Relaxed structures: In3AlAs4

In In3AlAs4, a fraction x of the In atoms was replaced by Ga. Every composition used one cell of 16 atoms with 6 of these sites, and the atoms and the lattice relaxed.

In3AlAs4 (Fmm2), relaxed in HSE06:
{"group": "Fmm2", "cell": {"a": 8.482, "b": 8.486, "c": 11.971}, "sites": [["Al", "4a", 0, 0, 0.9999], ["As", "8c", 0, 0.2374, 0.8802], ["As", "8d", 0.2373, 0, 0.1198], ["In", "4a", 0, 0, 0.5], ["In", "8b", 0.25, 0.25, 0.25]]}

In3AlAs4 (Fmm2), relaxed in PBEsol:
{"group": "Fmm2", "cell": {"a": 8.456, "b": 8.462, "c": 11.928}, "sites": [["Al", "4a", 0, 0, 0.9999], ["As", "8c", 0, 0.2376, 0.8802], ["As", "8d", 0.2375, 0, 0.1199], ["In", "4a", 0, 0, 0.5001], ["In", "8b", 0.25, 0.25, 0.25]]}

In3AlAs4 (Fmm2), relaxed in r2SCAN:
{"group": "Fmm2", "cell": {"a": 8.481, "b": 8.485, "c": 11.967}, "sites": [["Al", "4a", 0, 0, 0.9999], ["As", "8c", 0, 0.2371, 0.8803], ["As", "8d", 0.2369, 0, 0.1197], ["In", "4a", 0, 0, 0.5001], ["In", "8b", 0.25, 0.25, 0.25]]}

In3AlAs4 (Fmm2), relaxed in r2SCAN+rVV10:
{"group": "Fmm2", "cell": {"a": 8.449, "b": 8.453, "c": 11.92}, "sites": [["Al", "4a", 0, 0, 0.9999], ["As", "8c", 0, 0.2371, 0.8803], ["As", "8d", 0.237, 0, 0.1197], ["In", "4a", 0, 0, 0.5001], ["In", "8b", 0.25, 0.25, 0.25]]}

In5GaAl2As8 (Amm2), relaxed in PBEsol:
{"group": "Amm2", "cell": {"a": 8.383, "b": 8.375, "c": 11.851}, "sites": [["Al", "2a", 0, 0, 0.9994], ["Al", "2b", 0.5, 0, 0.5007], ["As", "4c", 0.2377, 0, 0.8801], ["As", "4c", 0.2501, 0, 0.3851], ["As", "4d", 0, 0.2489, 0.1127], ["As", "4e", 0.5, 0.2386, 0.6222], ["Ga", "2a", 0, 0, 0.4994], ["In", "2b", 0.5, 0, 0.0005], ["In", "8f", 0.2455, 0.2494, 0.2499]]}

In5GaAl2As8 (Amm2), relaxed in r2SCAN:
{"group": "Amm2", "cell": {"a": 8.401, "b": 8.395, "c": 11.897}, "sites": [["Al", "2a", 0, 0, 0.9992], ["Al", "2b", 0.5, 0, 0.501], ["As", "4c", 0.2372, 0, 0.8802], ["As", "4c", 0.2505, 0, 0.3853], ["As", "4d", 0, 0.2484, 0.1125], ["As", "4e", 0.5, 0.2382, 0.622], ["Ga", "2a", 0, 0, 0.4994], ["In", "2b", 0.5, 0, 0.0004], ["In", "8f", 0.2455, 0.2494, 0.2499]]}

In5GaAl2As8 (Amm2), relaxed in r2SCAN+rVV10:
{"group": "Amm2", "cell": {"a": 8.369, "b": 8.363, "c": 11.851}, "sites": [["Al", "2a", 0, 0, 0.9993], ["Al", "2b", 0.5, 0, 0.5009], ["As", "4c", 0.2373, 0, 0.8802], ["As", "4c", 0.2503, 0, 0.3854], ["As", "4d", 0, 0.2486, 0.1125], ["As", "4e", 0.5, 0.2383, 0.6221], ["Ga", "2a", 0, 0, 0.4995], ["In", "2b", 0.5, 0, 0.0003], ["In", "8f", 0.2455, 0.2493, 0.2499]]}

InGa2AlAs4 (C2), relaxed in HSE06:
{"group": "C2", "cell": {"a": 8.19, "b": 11.538, "c": 5.793, "beta": 134.98}, "sites": [["Al", "2a", 0, 0, 0], ["As", "4c", 0.2375, 0.88, 0.9756], ["As", "4c", 0.238, 0.62, 0.5006], ["Ga", "2a", 0, 0.5, 0], ["Ga", "2b", 0, 0.75, 0.5], ["In", "2b", 0, 0.25, 0.5]]}

InGa2AlAs4 (C2), relaxed in PBEsol:
{"group": "C2", "cell": {"a": 8.166, "b": 11.488, "c": 5.776, "beta": 134.98}, "sites": [["Al", "2a", 0, 0.0001, 0], ["As", "4c", 0.237, 0.62, 0.4995], ["As", "4c", 0.2376, 0.88, 0.9748], ["Ga", "2a", 0, 0.5, 0], ["Ga", "2b", 0, 0.7501, 0.5], ["In", "2b", 0, 0.25, 0.5]]}

InGa2AlAs4 (C2), relaxed in r2SCAN:
{"group": "C2", "cell": {"a": 8.179, "b": 11.517, "c": 5.785, "beta": 134.98}, "sites": [["Al", "2a", 0, 0, 0], ["As", "4c", 0.2371, 0.8801, 0.9745], ["As", "4c", 0.2372, 0.6198, 0.5002], ["Ga", "2a", 0, 0.5, 0], ["Ga", "2b", 0, 0.7501, 0.5], ["In", "2b", 0, 0.25, 0.5]]}

InGa2AlAs4 (C2), relaxed in r2SCAN+rVV10:
{"group": "C2", "cell": {"a": 8.151, "b": 11.474, "c": 5.765, "beta": 134.98}, "sites": [["Al", "2a", 0, 0, 0], ["As", "4c", 0.237, 0.6198, 0.4999], ["As", "4c", 0.2372, 0.8801, 0.9743], ["Ga", "2a", 0, 0.5, 0], ["Ga", "2b", 0, 0.7501, 0.5], ["In", "2b", 0, 0.25, 0.5]]}

InGa5Al2As8 (C2), relaxed in PBEsol:
{"group": "C2", "cell": {"a": 8.087, "b": 11.408, "c": 8.096, "beta": 90.0}, "sites": [["Al", "4c", 0.2494, 0.2501, 0.2535], ["As", "4c", 0, 0.6303, 0.2627], ["As", "4c", 0.0004, 0.1247, 0.7501], ["As", "4c", 0.239, 0.8677, 0.0006], ["As", "4c", 0.2482, 0.3771, 0.5], ["Ga", "2a", 0, 0.9994, 0], ["Ga", "2b", 0, 0.0002, 0.5], ["Ga", "2b", 0, 0.5004, 0.5], ["Ga", "4c", 0.2497, 0.25, 0.7457], ["In", "2a", 0, 0.5001, 0]]}

InGa5Al2As8 (C2), relaxed in r2SCAN:
{"group": "C2", "cell": {"a": 8.098, "b": 11.431, "c": 8.105, "beta": 90.0}, "sites": [["Al", "4c", 0.2497, 0.2501, 0.2536], ["As", "4c", 0.0001, 0.1249, 0.7501], ["As", "4c", 0.0002, 0.6304, 0.7371], ["As", "4c", 0.2389, 0.8675, 0.0003], ["As", "4c", 0.2482, 0.377, 0.4997], ["Ga", "2a", 0, 0.9992, 0], ["Ga", "2b", 0, 0.0002, 0.5], ["Ga", "2b", 0, 0.5005, 0.5], ["Ga", "4c", 0.2498, 0.25, 0.7457], ["In", "2a", 0, 0.5001, 0]]}

InGa5Al2As8 (C2), relaxed in r2SCAN+rVV10:
{"group": "C2", "cell": {"a": 8.071, "b": 11.391, "c": 8.078, "beta": 90.0}, "sites": [["Al", "4c", 0.2496, 0.2501, 0.2535], ["As", "4c", 0.0001, 0.6305, 0.737], ["As", "4c", 0.0002, 0.1248, 0.7501], ["As", "4c", 0.2389, 0.8675, 0.0004], ["As", "4c", 0.2481, 0.3771, 0.4998], ["Ga", "2a", 0, 0.9992, 0], ["Ga", "2b", 0, 0.0002, 0.5], ["Ga", "2b", 0, 0.5005, 0.5], ["Ga", "4c", 0.2497, 0.25, 0.7456], ["In", "2a", 0, 0.5002, 0]]}

Ga3AlAs4 (Fmm2), relaxed in HSE06:
{"group": "Fmm2", "cell": {"a": 8.038, "b": 8.042, "c": 11.357}, "sites": [["Al", "4a", 0, 0, 0], ["As", "8c", 0, 0.2498, 0.8752], ["As", "8d", 0.2498, 0, 0.1248], ["Ga", "4a", 0, 0, 0.5], ["Ga", "8b", 0.25, 0.25, 0.25]]}

Ga3AlAs4 (Fmm2), relaxed in PBEsol:
{"group": "Fmm2", "cell": {"a": 8.011, "b": 8.018, "c": 11.313}, "sites": [["Al", "4a", 0, 0, 0.9999], ["As", "8c", 0, 0.2497, 0.375], ["As", "8d", 0.2497, 0, 0.625], ["Ga", "4a", 0, 0, 0.5], ["Ga", "8b", 0.25, 0.25, 0.25]]}

Ga3AlAs4 (Fmm2), relaxed in r2SCAN:
{"group": "Fmm2", "cell": {"a": 8.02, "b": 8.024, "c": 11.331}, "sites": [["Al", "4a", 0, 0, 0], ["As", "8c", 0, 0.25, 0.3751], ["As", "8d", 0.25, 0, 0.1249], ["Ga", "4a", 0, 0, 0.5], ["Ga", "8b", 0.25, 0.25, 0.25]]}

Ga3AlAs4 (Fmm2), relaxed in r2SCAN+rVV10:
{"group": "Fmm2", "cell": {"a": 7.993, "b": 7.998, "c": 11.293}, "sites": [["Al", "4a", 0, 0, 0], ["As", "8c", 0, 0.2498, 0.3751], ["As", "8d", 0.2499, 0, 0.6249], ["Ga", "4a", 0, 0, 0.5], ["Ga", "8b", 0.25, 0.25, 0.25]]}
